Relaxed structures: Ni6CuAu

In Ni6CuAu, every Ni atom was replaced by Co or Pd. Each began in the structure of Ni6CuAu, and the atoms and the lattice relaxed within its symmetry.

Ni6CuAu (P2/m), spin-polarized, relaxed in r2SCAN (VASP):
{"group": "P2/m", "cell": {"a": 4.394, "b": 2.578, "c": 8.379, "beta": 100.6}, "sites": [["Au", "1g", 0.5, 0, 0.5], ["Cu", "1e", 0.5, 0.5, 0], ["Ni", "1a", 0, 0, 0], ["Ni", "1f", 0, 0.5, 0.5], ["Ni", "2m", 0.2415, 0, 0.7569], ["Ni", "2n", 0.2382, 0.5, 0.2358]]}

Ni6CuAu (P2/m), spin-polarized, relaxed in PBEsol (VASP):
{"group": "P2/m", "cell": {"a": 4.356, "b": 2.569, "c": 8.322, "beta": 100.88}, "sites": [["Au", "1g", 0.5, 0, 0.5], ["Cu", "1e", 0.5, 0.5, 0], ["Ni", "1a", 0, 0, 0], ["Ni", "1f", 0, 0.5, 0.5], ["Ni", "2m", 0.2401, 0, 0.7556], ["Ni", "2n", 0.2389, 0.5, 0.2363]]}

Ni6CuAu (P2/m), spin-polarized, relaxed in N12 (VASP):
{"group": "P2/m", "cell": {"a": 4.364, "b": 2.58, "c": 8.338, "beta": 101.05}, "sites": [["Au", "1g", 0.5, 0, 0.5], ["Cu", "1e", 0.5, 0.5, 0], ["Ni", "1a", 0, 0, 0], ["Ni", "1f", 0, 0.5, 0.5], ["Ni", "2m", 0.2382, 0, 0.7555], ["Ni", "2n", 0.2392, 0.5, 0.2359]]}

Co6CuAu (P2/m), spin-polarized, relaxed in PBEsol (VASP):
{"group": "P2/m", "cell": {"a": 4.371, "b": 2.562, "c": 8.341, "beta": 101.04}, "sites": [["Au", "1g", 0.5, 0, 0.5], ["Co", "1a", 0, 0, 0], ["Co", "1f", 0, 0.5, 0.5], ["Co", "2m", 0.2345, 0, 0.7517], ["Co", "2n", 0.2301, 0.5, 0.2353], ["Cu", "1e", 0.5, 0.5, 0]]}

Co6CuAu (P2/m), spin-polarized, relaxed in N12 (VASP):
{"group": "P2/m", "cell": {"a": 4.384, "b": 2.571, "c": 8.363, "beta": 101.13}, "sites": [["Au", "1g", 0.5, 0, 0.5], ["Co", "1a", 0, 0, 0], ["Co", "1f", 0, 0.5, 0.5], ["Co", "2m", 0.2325, 0, 0.7511], ["Co", "2n", 0.2288, 0.5, 0.2349], ["Cu", "1e", 0.5, 0.5, 0]]}

Pd6CuAu (P2/m), relaxed in PBEsol (VASP):
{"group": "P2/m", "cell": {"a": 4.738, "b": 2.742, "c": 9.067, "beta": 99.79}, "sites": [["Au", "1g", 0.5, 0, 0.5], ["Cu", "1e", 0.5, 0.5, 0], ["Pd", "1a", 0, 0, 0], ["Pd", "1f", 0, 0.5, 0.5], ["Pd", "2m", 0.2542, 0, 0.7596], ["Pd", "2n", 0.2484, 0.5, 0.2434]]}

Pd6CuAu (P2/m), relaxed in N12 (VASP):
{"group": "P2/m", "cell": {"a": 4.769, "b": 2.759, "c": 9.124, "beta": 99.74}, "sites": [["Au", "1g", 0.5, 0, 0.5], ["Cu", "1e", 0.5, 0.5, 0], ["Pd", "1a", 0, 0, 0], ["Pd", "1f", 0, 0.5, 0.5], ["Pd", "2m", 0.2544, 0, 0.7596], ["Pd", "2n", 0.2484, 0.5, 0.2436]]}

Pd6CuAu (P2/m), held on the lattice of Ni6CuAu, relaxed in r2SCAN (VASP):
{"group": "P2/m", "cell": {"a": 4.394, "b": 2.578, "c": 8.379, "beta": 100.59}, "sites": [["Au", "1g", 0.5, 0, 0.5], ["Cu", "1e", 0.5, 0.5, 0], ["Pd", "1a", 0, 0, 0], ["Pd", "1f", 0, 0.5, 0.5], ["Pd", "2m", 0.2561, 0, 0.7606], ["Pd", "2n", 0.2485, 0.5, 0.2433]]}

Pd6CuAu (P2/m), held on the lattice of Ni6CuAu, relaxed in PBEsol (VASP):
{"group": "P2/m", "cell": {"a": 4.356, "b": 2.569, "c": 8.322, "beta": 100.88}, "sites": [["Au", "1g", 0.5, 0, 0.5], ["Cu", "1e", 0.5, 0.5, 0], ["Pd", "1a", 0, 0, 0], ["Pd", "1f", 0, 0.5, 0.5], ["Pd", "2m", 0.2558, 0, 0.7601], ["Pd", "2n", 0.2484, 0.5, 0.2434]]}

Pd6CuAu (P2/m), held on the lattice of Ni6CuAu, relaxed in N12 (VASP):
{"group": "P2/m", "cell": {"a": 4.364, "b": 2.58, "c": 8.337, "beta": 101.05}, "sites": [["Au", "1g", 0.5, 0, 0.5], ["Cu", "1e", 0.5, 0.5, 0], ["Pd", "1a", 0, 0, 0], ["Pd", "1f", 0, 0.5, 0.5], ["Pd", "2m", 0.256, 0, 0.7604], ["Pd", "2n", 0.2485, 0.5, 0.2433]]}
